Relaxed structures: AlAs

One point defect at a time was put into AlAs: As-on-Al antisite; As vacancy. The perfect cell has 32 atoms. Its lattice was held, and the atoms relaxed.

A neutral As-on-Al antisite in AlAs (Pa-3), 32-atom cell, relaxed in PBEsol (GPAW):
{"group": "R3", "cell": {"a": 9.829, "c": 24.076}, "sites": [["Al", "3a", 0, 0, 0.1677], ["Al", "3a", 0, 0, 0.331], ["Al", "3a", 0, 0, 0.6771], ["Al", "9b", 0.0398, 0.2693, 0.4433], ["Al", "9b", 0.0455, 0.2711, 0.9419], ["Al", "9b", 0.1003, 0.7041, 0.725], ["Al", "9b", 0.1151, 0.7196, 0.2266], ["As", "3a", 0, 0, 0.065], ["As", "3a", 0, 0, 0.4319], ["As", "3a", 0, 0, 0.5758], ["As", "3a", 0, 0, 0.813], ["As", "3a", 0, 0, 0.9171], ["As", "9b", 0.0156, 0.2564, 0.1896], ["As", "9b", 0.0259, 0.2649, 0.6911], ["As", "9b", 0.0813, 0.6926, 0.4789], ["As", "9b", 0.0952, 0.6876, 0.9774]]}

A neutral As vacancy in AlAs (Pa-3), 32-atom cell, spin-polarized, relaxed in PBEsol (GPAW):
{"group": "R3", "cell": {"a": 9.829, "c": 24.076}, "sites": [["Al", "3a", 0, 0, 0.1651], ["Al", "3a", 0, 0, 0.3264], ["Al", "3a", 0, 0, 0.6713], ["Al", "3a", 0, 0, 0.8583], ["Al", "9b", 0.0353, 0.2592, 0.9381], ["Al", "9b", 0.0452, 0.2731, 0.4428], ["Al", "9b", 0.1041, 0.7073, 0.2241], ["Al", "9b", 0.1063, 0.7181, 0.7259], ["As", "3a", 0, 0, 0.063], ["As", "3a", 0, 0, 0.4278], ["As", "3a", 0, 0, 0.5701], ["As", "9b", 0.0159, 0.2599, 0.6875], ["As", "9b", 0.024, 0.259, 0.1884], ["As", "9b", 0.0928, 0.697, 0.976], ["As", "9b", 0.1035, 0.688, 0.48]]}
